Relaxed structures: BaMoO4

In BaMoO4, one Mo atom in 4 was replaced by Mn, In or Pb. All runs used one cell of 24 atoms, in which the atoms and the lattice relaxed.

Mn substituting for Mo in BaMoO4 (I41/a), 1 in 4, spin-polarized, relaxed in r2SCAN:
24
Lattice="2.7756 -2.7784 -6.4316 -2.7756 2.7784 -6.4316 5.5521 5.5578 0" pbc="T T T"
O 1.432 2.169 -11.902
O 4.098 3.415 -11.86
Ba 5.552 2.779 -9.628
Mo 2.776 5.558 -9.644
O 2.165 1.222 -8.735
O 3.402 4.231 -8.652
O -0.617 1.291 -7.443
O 4.922 1.377 -7.386
O 6.182 4.181 -7.386
O 0.618 4.266 -7.443
Mo 5.545 0.029 -6.433
Ba -2.732 2.796 -6.431
Ba 2.733 2.762 -6.431
Mo 5.558 5.53 -6.433
O 1.344 0.609 -5.47
O 4.23 4.921 -5.429
O 4.225 2.153 -4.203
O 6.879 3.406 -4.203
O -1.22 2.168 -4.135
O 1.22 3.39 -4.135
Ba 2.776 0 -3.236
Mn 0 2.779 -3.218
O 0.611 1.557 -2.304
O 4.927 4.106 -2.22

Mn substituting for Mo in BaMoO4 (I41/a), 1 in 4, spin-polarized, relaxed in PBEsol:
24
Lattice="2.7552 -2.757 -6.3732 -2.7552 2.757 -6.3732 5.512 5.5156 0" pbc="T T T"
O 1.417 2.14 -11.787
O 4.076 3.414 -11.742
Mo 2.756 5.515 -9.554
Ba 5.512 2.758 -9.545
O 2.132 1.213 -8.644
O 3.397 4.193 -8.563
O -0.637 1.289 -7.38
O 0.638 4.226 -7.38
O 4.873 1.372 -7.331
O 6.15 4.145 -7.331
Mo 5.509 0.03 -6.373
Ba 2.718 2.735 -6.372
Ba -2.718 2.78 -6.372
Mo 5.514 5.487 -6.373
O 1.339 0.618 -5.414
O 4.192 4.86 -5.369
O 4.19 2.116 -4.172
O 6.834 3.4 -4.172
O -1.211 2.132 -4.116
O 1.211 3.383 -4.116
Ba 2.756 0 -3.2
Mn 0 2.757 -3.192
O 0.624 1.544 -2.271
O 4.871 4.08 -2.189

Mn substituting for Mo in BaMoO4 (I41/a), 1 in 4, spin-polarized, relaxed in HSE06:
24
Lattice="2.7793 -2.781 -6.453 -2.7793 2.781 -6.453 5.5609 5.5643 0" pbc="T T T"
O 1.438 2.179 -11.957
O 4.096 3.402 -11.909
Ba 5.56 2.783 -9.656
Mo 2.781 5.564 -9.675
O 2.177 1.215 -8.78
O 3.395 4.241 -8.692
O -0.611 1.293 -7.452
O 0.612 4.27 -7.452
O 4.946 1.366 -7.4
O 6.174 4.199 -7.4
Mo 5.555 0.022 -6.453
Ba -2.746 2.801 -6.453
Ba 2.747 2.762 -6.453
Mo 5.566 5.543 -6.453
O 1.342 0.603 -5.504
O 4.245 4.944 -5.456
O 4.238 2.167 -4.203
O 6.883 3.398 -4.203
O -1.213 2.18 -4.137
O 1.214 3.384 -4.137
Ba 2.78 0.001 -3.25
Mn 0.001 2.782 -3.231
O 0.603 1.567 -2.327
O 4.946 4.105 -2.239

In substituting for Mo in BaMoO4 (I41/a), 1 in 4, spin-polarized, relaxed in r2SCAN:
24
Lattice="2.8352 -2.8873 -6.343 -2.8352 2.8873 -6.343 5.6455 5.7496 0" pbc="T T T"
O 1.545 2.046 -11.72
O 4.051 3.51 -11.7
Ba 5.652 2.868 -9.482
In 2.829 -0.006 -9.236
O 3.529 4.458 -8.564
O 1.888 1.532 -8.362
O 4.889 1.198 -7.381
O -0.759 1.325 -7.353
O 0.747 4.437 -7.353
O 6.414 4.539 -7.381
Mo 0.03 0.077 -6.384
Ba 2.865 2.94 -6.378
Mo -0.043 5.685 -6.384
O 1.278 0.829 -5.377
O 4.417 5.115 -5.357
O -1.433 2.045 -4.203
O 4.355 2.177 -4.193
O 6.949 3.56 -4.193
O 1.42 3.717 -4.203
Ba 2.829 -0.006 -3.208
Mo 5.652 2.868 -3.2
O 4.939 4.166 -2.221
O 0.935 1.343 -2.019
Ba 5.604 5.684 -0.035

In substituting for Mo in BaMoO4 (I41/a), 1 in 4, spin-polarized, relaxed in PBEsol:
24
Lattice="2.8349 -2.815 -6.2223 -2.8349 2.815 -6.2223 5.6714 5.6314 0" pbc="T T T"
O 4.085 3.526 -11.452
O 1.576 1.974 -11.407
Ba 5.671 2.816 -9.303
O 3.545 4.336 -8.366
O 1.874 1.38 -8.186
O 4.903 1.19 -7.184
O -0.759 1.298 -7.23
O 0.76 4.332 -7.23
O 6.439 4.442 -7.184
Mo 0.011 0.08 -6.2
Ba 2.833 2.843 -6.229
Mo -0.01 5.551 -6.2
Ba 2.839 8.419 -6.229
O 1.26 0.842 -5.184
O 4.422 4.922 -5.23
O -1.379 1.816 -4.29
O 1.38 3.815 -4.29
O 4.373 2.109 -4.113
O 6.968 3.523 -4.113
Ba 2.835 0 -3.117
In 0 2.815 -3.139
Mo 5.671 2.816 -3.13
O 4.962 4.111 -2.144
O 0.961 1.436 -1.963

In substituting for Mo in BaMoO4 (I41/a), 1 in 4, spin-polarized, relaxed in HSE06:
24
Lattice="2.8287 -2.8917 -6.4162 -2.8287 2.8917 -6.4162 5.6457 5.7711 0" pbc="T T T"
O 1.525 2.101 -11.885
O 4.056 3.496 -11.856
Ba 5.649 2.883 -9.589
In 2.826 -0.003 -9.301
O 3.508 4.478 -8.686
O 1.954 1.589 -8.498
O 4.905 1.221 -7.45
O -0.703 1.327 -7.416
O 0.697 4.45 -7.416
O 6.392 4.544 -7.45
Mo 0.038 0.062 -6.455
Ba 2.859 2.965 -6.457
Ba 2.781 8.583 -6.457
O 1.298 0.784 -5.469
O 4.412 5.16 -5.44
O -1.466 2.105 -4.201
O 4.35 2.215 -4.23
O 6.947 3.55 -4.23
O 1.46 3.673 -4.201
Ba 2.826 -0.003 -3.251
Mo 5.649 2.883 -3.246
O 4.961 4.178 -2.27
O 0.869 1.296 -2.082
Mo 2.785 2.824 -0.039

Pb substituting for Mo in BaMoO4 (I41/a), 1 in 4, spin-polarized, relaxed in r2SCAN:
24
Lattice="2.9054 -2.7749 -6.3462 -2.9054 2.7749 -6.3462 5.8977 5.637 0" pbc="T T T"
O 4.303 3.553 -11.726
O 1.794 1.946 -11.563
Ba 5.876 2.84 -9.453
O 2.164 1.43 -8.511
O 3.701 4.34 -8.529
O -0.746 1.308 -7.332
O 0.79 4.286 -7.332
O 5.095 1.202 -7.244
O 6.657 4.479 -7.244
Mo -0.06 0.065 -6.273
Ba 8.72 2.827 -6.32
Ba 3.032 2.853 -6.32
Mo 0.104 5.529 -6.273
O 4.543 4.902 -5.38
O 1.155 0.873 -5.217
O -1.664 1.921 -4.244
O 4.608 2.086 -4.163
O 7.144 3.595 -4.163
O 1.708 3.673 -4.244
Pb 0.022 2.797 -3.718
Ba 2.927 0.022 -3.184
Mo 5.876 2.84 -3.18
O 0.785 1.389 -2.165
O 5.145 4.116 -2.183

Pb substituting for Mo in BaMoO4 (I41/a), 1 in 4, spin-polarized, relaxed in PBEsol:
24
Lattice="2.8397 -2.8204 -6.1994 -2.8397 2.8204 -6.1994 5.6855 5.6468 0" pbc="T T T"
O 1.596 1.966 -11.358
O 4.088 3.558 -11.429
Ba 0.002 2.822 -9.294
Ba 5.684 2.825 -9.28
O 3.572 4.356 -8.33
O 1.853 1.368 -8.133
O 4.919 1.166 -7.177
O -0.798 1.317 -7.189
O 0.801 4.327 -7.189
O 6.449 4.484 -7.177
Mo -0.002 0.099 -6.183
Ba 2.873 2.842 -6.206
Ba 8.495 2.807 -6.206
Mo 0.005 5.545 -6.183
O 1.247 0.858 -5.159
O 4.44 4.912 -5.229
O -1.387 1.802 -4.287
O 1.39 3.841 -4.287
O 4.393 2.102 -4.091
O 6.975 3.548 -4.091
Pb 0.002 2.822 -3.136
Mo 5.684 2.825 -3.11
O 4.956 4.115 -2.13
O 0.99 1.455 -1.934

Pb substituting for Mo in BaMoO4 (I41/a), 1 in 4, spin-polarized, relaxed in HSE06:
24
Lattice="2.9048 -2.7842 -6.399 -2.9048 2.7842 -6.399 5.8849 5.6436 0" pbc="T T T"
Ba 5.802 5.58 -12.763
O 4.297 3.519 -11.846
O 1.783 1.976 -11.679
Ba 5.866 2.841 -9.539
O 2.202 1.47 -8.616
O 3.674 4.348 -8.612
O -0.698 1.297 -7.387
O 0.736 4.308 -7.387
O 5.096 1.228 -7.277
O 6.636 4.454 -7.277
Ba 3.025 2.886 -6.364
Mo -0.043 0.052 -6.334
Mo 0.08 5.554 -6.334
O 4.53 4.946 -5.447
O 1.16 0.846 -5.28
O -1.68 1.973 -4.242
O 4.6 2.111 -4.178
O 1.718 3.633 -4.242
O 7.133 3.57 -4.178
Pb 0.019 2.803 -3.749
Ba 2.924 0.019 -3.211
Mo 5.866 2.841 -3.2
O 0.741 1.352 -2.217
O 5.153 4.117 -2.213
